Relaxed structures: KNaCdSnS4

In KNaCdSnS4, a fraction x of the Sn atoms was replaced by Pb. Every composition used one cell of 24 atoms with 3 of these sites, and the atoms and the lattice relaxed.

KNaCdSnS4 (C2), relaxed in r2SCAN (VASP):
{"group": "C2", "cell": {"a": 9.908, "b": 8.698, "c": 7.008, "beta": 134.98}, "sites": [["Cd", "2b", 0, 0.7499, 0.5], ["K", "2a", 0, 0.9998, 0], ["Na", "2b", 0, 0.2499, 0.5], ["S", "4c", 0.1918, 0.6481, 0.9762], ["S", "4c", 0.2154, 0.3521, 0.4072], ["Sn", "2a", 0, 0.5, 0]]}

KNaCdSnS4 (started in C2), relaxed in PBEsol (VASP) (doubtful: it relaxed to a cell whose proportions differ from the given one's by over 8%):
{"group": "I-4", "cell": {"a": 6.976, "c": 8.624}, "sites": [["Cd", "2d", 0, 0.5, 0.75], ["K", "2a", 0, 0, 0], ["Na", "2c", 0, 0.5, 0.25], ["S", "8g", 0.1921, 0.782, 0.6485], ["Sn", "2b", 0, 0, 0.5]]}

K3Na3Cd3Sn2PbS12 (C2), relaxed in PBEsol (VASP) (doubtful: it relaxed to a cell whose proportions differ from the given one's by over 8%):
{"group": "C2", "cell": {"a": 22.105, "b": 8.672, "c": 6.996, "beta": 108.33}, "sites": [["Cd", "2b", 0, 0.7526, 0.5], ["Cd", "4c", 0.1679, 0.2485, 0.1716], ["K", "2a", 0, 0.0031, 0], ["K", "4c", 0.1668, 0.4978, 0.6708], ["Na", "2b", 0, 0.2366, 0.5], ["Na", "4c", 0.1669, 0.7547, 0.1695], ["Pb", "2a", 0, 0.5005, 0], ["S", "4c", 0.0661, 0.6572, 0.8429], ["S", "4c", 0.0746, 0.3452, 0.2735], ["S", "4c", 0.0935, 0.8566, 0.4013], ["S", "4c", 0.1041, 0.1502, 0.8238], ["S", "4c", 0.2319, 0.1444, 0.5145], ["S", "4c", 0.2387, 0.849, 0.9292], ["Sn", "4c", 0.1668, 0, 0.6681]]}

K3Na3Cd3SnPb2S12 (C2), relaxed in PBEsol (VASP) (doubtful: it relaxed to a cell whose proportions differ from the given one's by over 8%):
{"group": "C2", "cell": {"a": 22.187, "b": 8.698, "c": 7.018, "beta": 108.42}, "sites": [["Cd", "2b", 0, 0.747, 0.5], ["Cd", "4c", 0.1653, 0.2515, 0.1611], ["K", "2a", 0, 0.9944, 0], ["K", "4c", 0.1664, 0.5023, 0.6619], ["Na", "2b", 0, 0.2617, 0.5], ["Na", "4c", 0.1668, 0.744, 0.1639], ["Pb", "4c", 0.1665, 0.0003, 0.665], ["S", "4c", 0.0637, 0.6457, 0.8451], ["S", "4c", 0.0726, 0.3533, 0.2633], ["S", "4c", 0.0928, 0.8408, 0.396], ["S", "4c", 0.0992, 0.1515, 0.8218], ["S", "4c", 0.2311, 0.1587, 0.5061], ["S", "4c", 0.2421, 0.8504, 0.9412], ["Sn", "2a", 0, 0.4996, 0]]}

KNaCdPbS4 (C2), relaxed in r2SCAN (VASP):
{"group": "C2", "cell": {"a": 10.007, "b": 8.784, "c": 7.079, "beta": 134.97}, "sites": [["Cd", "2b", 0, 0.25, 0.5], ["K", "2a", 0, 0.0001, 0], ["Na", "2b", 0, 0.7508, 0.5], ["Pb", "2a", 0, 0.5, 0], ["S", "4c", 0.1971, 0.3465, 0.9754], ["S", "4c", 0.2216, 0.6531, 0.4189]]}

KNaCdPbS4 (C2), relaxed in PBEsol (VASP) (doubtful: it relaxed to a cell whose proportions differ from the given one's by over 8%):
{"group": "C2", "cell": {"a": 9.957, "b": 8.72, "c": 7.041, "beta": 134.99}, "sites": [["Cd", "2b", 0, 0.75, 0.5], ["K", "2a", 0, 0, 0], ["Na", "2b", 0, 0.2501, 0.5], ["Pb", "2a", 0, 0.5, 0], ["S", "4c", 0.1973, 0.6537, 0.4213], ["S", "4c", 0.224, 0.3462, 0.0268]]}
